Relaxed structures: EuFe2PAs

A uniaxial stress strained EuFe2PAs along [100]. Positive strain is tensile. The atoms and the rest of the lattice relaxed, so that the only stress is the imposed one.

EuFe2PAs (I4mm), -0.8% uniaxial strain along [100], spin-polarized, relaxed in PBE (VASP):
{"group": "Imm2", "cell": {"a": 3.851, "b": 3.883, "c": 10.771}, "sites": [["As", "2a", 0, 0, 0.1383], ["Eu", "2a", 0, 0, 0.4963], ["Fe", "2b", 0, 0.5, 0.2561], ["Fe", "2b", 0, 0.5, 0.7575], ["P", "2a", 0, 0, 0.8518]]}

EuFe2PAs (I4mm), -1.6% uniaxial strain along [100], spin-polarized, relaxed in PBE (VASP):
{"group": "Imm2", "cell": {"a": 3.82, "b": 3.886, "c": 10.844}, "sites": [["As", "2a", 0, 0, 0.1385], ["Eu", "2a", 0, 0, 0.496], ["Fe", "2b", 0, 0.5, 0.2554], ["Fe", "2b", 0, 0.5, 0.7582], ["P", "2a", 0, 0, 0.8519]]}

EuFe2PAs (I4mm), -2.4% uniaxial strain along [100], spin-polarized, relaxed in PBE (VASP):
{"group": "Imm2", "cell": {"a": 3.789, "b": 3.888, "c": 10.916}, "sites": [["As", "2a", 0, 0, 0.1386], ["Eu", "2a", 0, 0, 0.4958], ["Fe", "2b", 0, 0.5, 0.2547], ["Fe", "2b", 0, 0.5, 0.7589], ["P", "2a", 0, 0, 0.8519]]}

EuFe2PAs (I4mm), -2.4% uniaxial strain along [100], other dimensions held, spin-polarized, relaxed in PBE (VASP):
{"group": "Imm2", "cell": {"a": 3.789, "b": 3.882, "c": 10.689}, "sites": [["As", "2a", 0, 0, 0.1367], ["Eu", "2a", 0, 0, 0.4962], ["Fe", "2b", 0, 0.5, 0.2548], ["Fe", "2b", 0, 0.5, 0.7588], ["P", "2a", 0, 0, 0.8535]]}
